Relaxed structures: HfTiAsSb

The Sb and As atoms of HfTiAsSb were arranged in different patterns on the sites that they share. All patterns used one cell of 16 atoms with 8 of these sites, and the atoms and the lattice relaxed.

HfTiAsSb (P63mc), relaxed in PBEsol:
{"group": "P6_3mc", "cell": {"a": 3.778, "c": 13.156}, "sites": [["As", "2b", "1/3", "2/3", 0.6442], ["Hf", "2b", "1/3", "2/3", 0.0228], ["Sb", "2a", 0, 0, 0.3813], ["Ti", "2b", "1/3", "2/3", 0.2544]]}

HfTiAsSb (P3m1), P3m1 order with 38% unlike pairs, relaxed in PBEsol:
{"group": "P3m1", "cell": {"a": 3.795, "c": 25.602}, "sites": [["As", "1a", 0, 0, 0.4397], ["As", "1a", 0, 0, 0.6885], ["As", "1a", 0, 0, 0.9372], ["As", "1b", "1/3", "2/3", 0.3291], ["Hf", "1b", "1/3", "2/3", 0.4965], ["Hf", "1b", "1/3", "2/3", 0.9939], ["Hf", "1c", "2/3", "1/3", 0.2664], ["Hf", "1c", "2/3", "1/3", 0.7455], ["Sb", "1a", 0, 0, 0.1962], ["Sb", "1b", "1/3", "2/3", 0.8198], ["Sb", "1c", "2/3", "1/3", 0.0686], ["Sb", "1c", "2/3", "1/3", 0.571], ["Ti", "1b", "1/3", "2/3", 0.1353], ["Ti", "1b", "1/3", "2/3", 0.6392], ["Ti", "1c", "2/3", "1/3", 0.39], ["Ti", "1c", "2/3", "1/3", 0.8883]]}

HfTiAsSb (P3m1), P3m1 order with 25% unlike pairs, relaxed in r2SCAN:
{"group": "P3m1", "cell": {"a": 3.845, "c": 25.873}, "sites": [["As", "1a", 0, 0, 0.441], ["As", "1a", 0, 0, 0.9409], ["As", "1b", "1/3", "2/3", 0.8298], ["As", "1c", "2/3", "1/3", 0.0627], ["Hf", "1b", "1/3", "2/3", 0.4968], ["Hf", "1b", "1/3", "2/3", 0.9985], ["Hf", "1c", "2/3", "1/3", 0.2518], ["Hf", "1c", "2/3", "1/3", 0.7689], ["Sb", "1a", 0, 0, 0.1827], ["Sb", "1a", 0, 0, 0.6985], ["Sb", "1b", "1/3", "2/3", 0.3234], ["Sb", "1c", "2/3", "1/3", 0.5709], ["Ti", "1b", "1/3", "2/3", 0.1196], ["Ti", "1b", "1/3", "2/3", 0.637], ["Ti", "1c", "2/3", "1/3", 0.3924], ["Ti", "1c", "2/3", "1/3", 0.8904]]}

HfTiAsSb (P3m1), P3m1 order with 25% unlike pairs, relaxed in PBEsol:
{"group": "P3m1", "cell": {"a": 3.791, "c": 25.823}, "sites": [["As", "1a", 0, 0, 0.4406], ["As", "1a", 0, 0, 0.9404], ["As", "1b", "1/3", "2/3", 0.8306], ["As", "1c", "2/3", "1/3", 0.0627], ["Hf", "1b", "1/3", "2/3", 0.4968], ["Hf", "1b", "1/3", "2/3", 0.9981], ["Hf", "1c", "2/3", "1/3", 0.2519], ["Hf", "1c", "2/3", "1/3", 0.7687], ["Sb", "1a", 0, 0, 0.1823], ["Sb", "1a", 0, 0, 0.6984], ["Sb", "1b", "1/3", "2/3", 0.3241], ["Sb", "1c", "2/3", "1/3", 0.571], ["Ti", "1b", "1/3", "2/3", 0.1195], ["Ti", "1b", "1/3", "2/3", 0.637], ["Ti", "1c", "2/3", "1/3", 0.3925], ["Ti", "1c", "2/3", "1/3", 0.8907]]}

HfTiAsSb (P3m1), P3m1 order with 12% unlike pairs, relaxed in r2SCAN:
{"group": "P3m1", "cell": {"a": 3.849, "c": 25.817}, "sites": [["As", "1a", 0, 0, 0.6959], ["As", "1a", 0, 0, 0.9284], ["As", "1b", "1/3", "2/3", 0.8175], ["As", "1c", "2/3", "1/3", 0.5846], ["Hf", "1b", "1/3", "2/3", 0.5235], ["Hf", "1b", "1/3", "2/3", 0.9844], ["Hf", "1c", "2/3", "1/3", 0.2535], ["Hf", "1c", "2/3", "1/3", 0.7537], ["Sb", "1a", 0, 0, 0.1854], ["Sb", "1a", 0, 0, 0.4533], ["Sb", "1b", "1/3", "2/3", 0.3257], ["Sb", "1c", "2/3", "1/3", 0.0585], ["Ti", "1b", "1/3", "2/3", 0.1248], ["Ti", "1b", "1/3", "2/3", 0.6453], ["Ti", "1c", "2/3", "1/3", 0.3924], ["Ti", "1c", "2/3", "1/3", 0.8782]]}

HfTiAsSb (P3m1), P3m1 order with 12% unlike pairs, relaxed in PBEsol:
{"group": "P3m1", "cell": {"a": 3.792, "c": 25.808}, "sites": [["As", "1a", 0, 0, 0.6958], ["As", "1a", 0, 0, 0.9275], ["As", "1b", "1/3", "2/3", 0.8179], ["As", "1c", "2/3", "1/3", 0.5858], ["Hf", "1b", "1/3", "2/3", 0.5239], ["Hf", "1b", "1/3", "2/3", 0.9839], ["Hf", "1c", "2/3", "1/3", 0.2537], ["Hf", "1c", "2/3", "1/3", 0.7536], ["Sb", "1a", 0, 0, 0.1849], ["Sb", "1a", 0, 0, 0.4535], ["Sb", "1b", "1/3", "2/3", 0.3261], ["Sb", "1c", "2/3", "1/3", 0.0581], ["Ti", "1b", "1/3", "2/3", 0.1241], ["Ti", "1b", "1/3", "2/3", 0.6459], ["Ti", "1c", "2/3", "1/3", 0.3924], ["Ti", "1c", "2/3", "1/3", 0.8779]]}
